RhPt5Ni4 (P4/mmm)

This crystal was built from CoPt5Cu4 (P4/mmm) by replacing Co by Rh, then replacing Cu by Ni.

How was it computed?
The geometry is from r2SCAN (our DFT code, 500 eV cutoff) under symmetry constraints. Values from the hybrid HSE06 (our DFT code) and PBEsol (our DFT code) follow a separate relaxation.

Computing times, on virtual CPUs of a shared AMD EPYC server
Method | k-points | One run
r2SCAN (our DFT code) | 12×12×2 | 91 s on 2 CPUs
r2SCAN (VASP) | 12×12×2 | not given
PBEsol (our DFT code) | 12×12×2 | 2.2 min on 1 CPU
r2SCAN (our DFT code, second run) | 12×12×2 | 82 s on 2 CPUs
HISS (our DFT code) | 11×11×2 | 76 s on 12 CPUs
HSE06 (our DFT code) | 11×11×2 | 60 s on 16 CPUs
One run is the wall time to compute the 10-atom cell from scratch, at fixed geometry with those k-points, plus any analysis of its bands, orbitals and charges, which differs between methods.

r2SCAN tends to overstate a metal's moments. HSE06 tends to make a metal's bands too wide and its moments too large, so a GGA is often nearer to measurement. The density of states is a broadened average over interpolated bands, and can be 20% or more from the value at the Fermi level itself. Bulk RhPt5Ni4 was computed with parallel spins. At its relaxed geometry under PBEsol, one antiparallel start ends within 15 meV per magnetic atom, so the true order is left open. That test may not hold for r2SCAN, which finds much larger moments.

Where are the atoms?
data_RhPt5Ni4
_symmetry_space_group_name_H-M 'P4/mmm'
_symmetry_Int_Tables_number 123
_cell_length_a 2.712
_cell_length_b 2.712
_cell_length_c 18.251
_cell_angle_alpha 90
_cell_angle_beta 90
_cell_angle_gamma 90
loop_
_atom_site_label
_atom_site_fract_x
_atom_site_fract_y
_atom_site_fract_z
Rh1 0 0 0
Ni1 0 0 0.2067
Ni2 0 0 0.4022
Pt1 0.5 0.5 0.5
Pt2 0.5 0.5 0.1089
Pt3 0.5 0.5 0.3045

What does the calculation predict?
Property | r2SCAN | HSE06 | PBEsol
Formation energy (eV/atom) | −0.110 | −0.313 | −0.068
Spin moment per atom (μB) | 0.66 | 0.79 | 0.35
Volume per atom (Å³) | 13.43 | 13.79 | 13.10
Bulk modulus (GPa) | n/a | n/a | 255
Density of states at E_F (states/eV per atom) | 1.07 | 0.34 | 1.67

It has no band gap in r2SCAN, and the states at the Fermi level are mainly Ni d and Pt d. It has none in HISS or HSE06 either.

What is known of its stability?
At 0 K, PBEsol finds no imaginary vibration at the zone centre.